Relaxed structures: Ti2Ag

In Ti2Ag, one Ag atom in 9 was replaced by Y or Rh. All runs used one cell of 27 atoms, in which the atoms and the lattice relaxed.

Y substituting for Ag in Ti2Ag (I4/mmm), 1 in 9, relaxed in r2SCAN (our DFT code):
{"group": "I4/mmm", "cell": {"a": 8.711, "c": 12.483}, "sites": [["Ag", "8h", 0.1711, 0.1711, 0.5], ["Ag", "8i", 0, 0.337, 0], ["Ti", "4e", 0, 0, 0.3342], ["Ti", "16m", 0.1657, 0.1657, 0.181], ["Ti", "16n", 0, 0.3368, 0.3304], ["Y", "2a", 0, 0, 0]]}

Y substituting for Ag in Ti2Ag (I4/mmm), 1 in 9, relaxed in PBEsol (our DFT code):
{"group": "I4/mmm", "cell": {"a": 8.587, "c": 12.454}, "sites": [["Ag", "8h", 0.1708, 0.1708, 0.5], ["Ag", "8i", 0, 0.337, 0], ["Ti", "4e", 0, 0, 0.3352], ["Ti", "16m", 0.1657, 0.1657, 0.1809], ["Ti", "16n", 0, 0.3366, 0.3304], ["Y", "2a", 0, 0, 0]]}

Y substituting for Ag in Ti2Ag (I4/mmm), 1 in 9, relaxed in optPBE-vdW (VASP):
{"group": "I4/mmm", "cell": {"a": 8.704, "c": 12.724}, "sites": [["Ag", "8h", 0.1706, 0.1706, 0.5], ["Ag", "8i", 0, 0.3362, 0], ["Ti", "4e", 0, 0, 0.3346], ["Ti", "16m", 0.1654, 0.1654, 0.1826], ["Ti", "16n", 0, 0.3369, 0.3292], ["Y", "2a", 0, 0, 0]]}

Y substituting for Ag in Ti2Ag (I4/mmm), 1 in 9, relaxed in r2SCAN+SOC (our DFT code):
{"group": "I4/mmm", "cell": {"a": 8.714, "c": 12.468}, "sites": [["Ag", "8h", 0.1713, 0.1713, 0.5], ["Ag", "8i", 0, 0.3369, 0], ["Ti", "4e", 0, 0, 0.3347], ["Ti", "16m", 0.1656, 0.1656, 0.1811], ["Ti", "16n", 0, 0.3369, 0.3307], ["Y", "2a", 0, 0, 0]]}

Y substituting for Ag in Ti2Ag (I4/mmm), 1 in 9, relaxed in HSE06 (our DFT code):
{"group": "I4/mmm", "cell": {"a": 8.716, "c": 12.526}, "sites": [["Ag", "8h", 0.1712, 0.1712, 0.5], ["Ag", "8i", 0, 0.3367, 0], ["Ti", "4e", 0, 0, 0.3335], ["Ti", "16m", 0.165, 0.165, 0.183], ["Ti", "16n", 0, 0.337, 0.3289], ["Y", "2a", 0, 0, 0]]}

Rh substituting for Ag in Ti2Ag (I4/mmm), 1 in 9, relaxed in r2SCAN (our DFT code):
{"group": "I4mm", "cell": {"a": 8.843, "c": 11.679}, "sites": [["Ag", "8c", 0.1653, 0.1653, 0.4997], ["Ag", "8d", 0, 0.334, 0.0023], ["Rh", "2a", 0, 0, 0.0365], ["Ti", "2a", 0, 0, 0.3231], ["Ti", "2a", 0, 0, 0.6716], ["Ti", "8c", 0.1621, 0.1621, 0.8347], ["Ti", "8c", 0.1681, 0.1681, 0.1694], ["Ti", "8d", 0, 0.3322, 0.6752], ["Ti", "8d", 0, 0.3335, 0.3312]]}

Rh substituting for Ag in Ti2Ag (I4/mmm), 1 in 9, relaxed in PBEsol (our DFT code):
{"group": "I4mm", "cell": {"a": 8.753, "c": 11.593}, "sites": [["Ag", "8c", 0.1651, 0.1651, 0.499], ["Ag", "8d", 0, 0.3341, 0.0028], ["Rh", "2a", 0, 0, 0.0351], ["Ti", "2a", 0, 0, 0.3223], ["Ti", "2a", 0, 0, 0.6714], ["Ti", "8c", 0.1618, 0.1618, 0.8354], ["Ti", "8c", 0.1689, 0.1689, 0.1695], ["Ti", "8d", 0, 0.3317, 0.6751], ["Ti", "8d", 0, 0.3339, 0.3312]]}

Rh substituting for Ag in Ti2Ag (I4/mmm), 1 in 9, relaxed in optPBE-vdW (VASP):
{"group": "I4mm", "cell": {"a": 8.872, "c": 11.817}, "sites": [["Ag", "8c", 0.1653, 0.1653, 0.4994], ["Ag", "8d", 0, 0.3337, 0.0022], ["Rh", "2a", 0, 0, 0.0388], ["Ti", "2a", 0, 0, 0.3217], ["Ti", "2a", 0, 0, 0.6731], ["Ti", "8c", 0.162, 0.162, 0.8338], ["Ti", "8c", 0.1687, 0.1687, 0.1705], ["Ti", "8d", 0, 0.332, 0.6761], ["Ti", "8d", 0, 0.3336, 0.3299]]}

Rh substituting for Ag in Ti2Ag (I4/mmm), 1 in 9, relaxed in r2SCAN+SOC (our DFT code):
{"group": "I4mm", "cell": {"a": 8.84, "c": 11.681}, "sites": [["Ag", "8c", 0.1653, 0.1653, 0.4996], ["Ag", "8d", 0, 0.334, 0.0023], ["Rh", "2a", 0, 0, 0.037], ["Ti", "2a", 0, 0, 0.3231], ["Ti", "2a", 0, 0, 0.6713], ["Ti", "8c", 0.162, 0.162, 0.8347], ["Ti", "8c", 0.1682, 0.1682, 0.1694], ["Ti", "8d", 0, 0.3321, 0.6752], ["Ti", "8d", 0, 0.3336, 0.3313]]}

Rh substituting for Ag in Ti2Ag (I4/mmm), 1 in 9, relaxed in HSE06 (our DFT code):
{"group": "I4mm", "cell": {"a": 8.823, "c": 11.764}, "sites": [["Ag", "8c", 0.166, 0.166, 0.5004], ["Ag", "8d", 0, 0.3326, 0.0014], ["Rh", "2a", 0, 0, 0.0432], ["Ti", "2a", 0, 0, 0.3233], ["Ti", "2a", 0, 0, 0.6721], ["Ti", "8c", 0.1624, 0.1624, 0.8316], ["Ti", "8c", 0.1672, 0.1672, 0.171], ["Ti", "8d", 0, 0.3329, 0.6763], ["Ti", "8d", 0, 0.3335, 0.3299]]}
